Relaxed structures: In3GaAs2Sb2

In In3GaAs2Sb2, a fraction x of the As atoms was replaced by P. Every composition used one cell of 8 atoms with 2 of these sites, and the atoms and the lattice relaxed.

In3GaAs2Sb2 (Amm2), relaxed in WC (GPAW):
{"group": "Amm2", "cell": {"a": 4.377, "b": 8.789, "c": 12.4}, "sites": [["As", "2b", 0.5, 0, 0.0011], ["As", "2b", 0.5, 0, 0.4913], ["Ga", "2a", 0, 0, 0.382], ["In", "2a", 0, 0, 0.8831], ["In", "4e", 0.5, 0.2481, 0.6165], ["Sb", "4d", 0, 0.2418, 0.2548]]}

In3GaAs2Sb2 (Amm2), relaxed in GAM (VASP):
{"group": "Amm2", "cell": {"a": 4.532, "b": 9.085, "c": 12.847}, "sites": [["As", "2b", 0.5, 0, 0.0004], ["As", "2b", 0.5, 0, 0.4922], ["Ga", "2a", 0, 0, 0.3815], ["In", "2a", 0, 0, 0.8828], ["In", "4e", 0.5, 0.2497, 0.617], ["Sb", "4d", 0, 0.242, 0.2546]]}

In3GaAs2Sb2 (Amm2), relaxed in MS2 (VASP):
{"group": "Amm2", "cell": {"a": 4.368, "b": 8.814, "c": 12.412}, "sites": [["As", "2b", 0.5, 0, 0.0005], ["As", "2b", 0.5, 0, 0.4915], ["Ga", "2a", 0, 0, 0.3834], ["In", "2a", 0, 0, 0.8818], ["In", "4e", 0.5, 0.2487, 0.6161], ["Sb", "4d", 0, 0.2403, 0.2553]]}

In3GaAs2Sb2 (Amm2), relaxed in PBE0 (VASP):
{"group": "Amm2", "cell": {"a": 4.387, "b": 8.811, "c": 12.433}, "sites": [["As", "2b", 0.5, 0, 0.0011], ["As", "2b", 0.5, 0, 0.4911], ["Ga", "2a", 0, 0, 0.3819], ["In", "2a", 0, 0, 0.8835], ["In", "4e", 0.5, 0.2483, 0.6164], ["Sb", "4d", 0, 0.242, 0.2548]]}

In3GaAs2Sb2 (Amm2), relaxed in HSE06 (VASP):
{"group": "Amm2", "cell": {"a": 4.388, "b": 8.822, "c": 12.48}, "sites": [["As", "2b", 0.5, 0, 0.0011], ["As", "2b", 0.5, 0, 0.4913], ["Ga", "2a", 0, 0, 0.3819], ["In", "2a", 0, 0, 0.8833], ["In", "4e", 0.5, 0.2484, 0.6163], ["Sb", "4d", 0, 0.242, 0.2549]]}

In3GaAsPSb2 (Amm2), relaxed in PBEsol (VASP):
{"group": "Amm2", "cell": {"a": 4.331, "b": 8.732, "c": 12.317}, "sites": [["As", "2b", 0.5, 0, 0.0022], ["Ga", "2a", 0, 0, 0.3862], ["In", "2a", 0, 0, 0.883], ["In", "4e", 0.5, 0.2425, 0.6139], ["P", "2b", 0.5, 0, 0.4905], ["Sb", "4d", 0, 0.2409, 0.2551]]}

In3GaAsPSb2 (Amm2), relaxed in WC (GPAW):
{"group": "Amm2", "cell": {"a": 4.333, "b": 8.72, "c": 12.302}, "sites": [["As", "2b", 0.5, 0, 0.0022], ["Ga", "2a", 0, 0, 0.3856], ["In", "2a", 0, 0, 0.8831], ["In", "4e", 0.5, 0.2425, 0.6142], ["P", "2b", 0.5, 0, 0.491], ["Sb", "4d", 0, 0.2414, 0.2548]]}

In3GaAsPSb2 (Amm2), relaxed in GAM (VASP):
{"group": "Amm2", "cell": {"a": 4.463, "b": 8.97, "c": 12.695}, "sites": [["As", "2b", 0.5, 0, 0.0013], ["Ga", "2a", 0, 0, 0.3866], ["In", "2a", 0, 0, 0.8828], ["In", "4e", 0.5, 0.2422, 0.6139], ["P", "2b", 0.5, 0, 0.4923], ["Sb", "4d", 0, 0.2419, 0.2546]]}

In3GaAsPSb2 (Amm2), relaxed in PBE0 (VASP):
{"group": "Amm2", "cell": {"a": 4.341, "b": 8.741, "c": 12.334}, "sites": [["As", "2b", 0.5, 0, 0.002], ["Ga", "2a", 0, 0, 0.3858], ["In", "2a", 0, 0, 0.8833], ["In", "4e", 0.5, 0.2431, 0.6141], ["P", "2b", 0.5, 0, 0.491], ["Sb", "4d", 0, 0.2415, 0.2549]]}

In3GaAsPSb2 (Amm2), relaxed in HSE06 (VASP):
{"group": "Amm2", "cell": {"a": 4.346, "b": 8.759, "c": 12.388}, "sites": [["As", "2b", 0.5, 0, 0.002], ["Ga", "2a", 0, 0, 0.3856], ["In", "2a", 0, 0, 0.8832], ["In", "4e", 0.5, 0.2432, 0.6141], ["P", "2b", 0.5, 0, 0.4911], ["Sb", "4d", 0, 0.2416, 0.255]]}

In3GaP2Sb2 (Amm2), relaxed in r2SCAN (VASP):
{"group": "Amm2", "cell": {"a": 4.307, "b": 8.684, "c": 12.295}, "sites": [["Ga", "2a", 0, 0, 0.3858], ["In", "2a", 0, 0, 0.8876], ["In", "4e", 0.5, 0.248, 0.6119], ["P", "2b", 0.5, 0, 0.0015], ["P", "2b", 0.5, 0, 0.4907], ["Sb", "4d", 0, 0.2417, 0.2553]]}

In3GaP2Sb2 (Amm2), relaxed in GAM (VASP):
{"group": "Amm2", "cell": {"a": 4.391, "b": 8.835, "c": 12.559}, "sites": [["Ga", "2a", 0, 0, 0.3868], ["In", "2a", 0, 0, 0.8886], ["In", "4e", 0.5, 0.2493, 0.6111], ["P", "2b", 0.5, 0, 0.0007], ["P", "2b", 0.5, 0, 0.492], ["Sb", "4d", 0, 0.2423, 0.2549]]}

In3GaP2Sb2 (Amm2), relaxed in MS2 (VASP):
{"group": "Amm2", "cell": {"a": 4.283, "b": 8.674, "c": 12.259}, "sites": [["Ga", "2a", 0, 0, 0.3853], ["In", "2a", 0, 0, 0.8865], ["In", "4e", 0.5, 0.2479, 0.6122], ["P", "2b", 0.5, 0, 0.0019], ["P", "2b", 0.5, 0, 0.4907], ["Sb", "4d", 0, 0.2414, 0.2557]]}

In3GaP2Sb2 (Amm2), relaxed in HSE06 (VASP):
{"group": "Amm2", "cell": {"a": 4.313, "b": 8.657, "c": 12.245}, "sites": [["Ga", "2a", 0, 0, 0.3845], ["In", "2a", 0, 0, 0.8883], ["In", "4e", 0.5, 0.2485, 0.6129], ["P", "2b", 0.5, 0, 0.0011], ["P", "2b", 0.5, 0, 0.4908], ["Sb", "4d", 0, 0.2427, 0.2548]]}
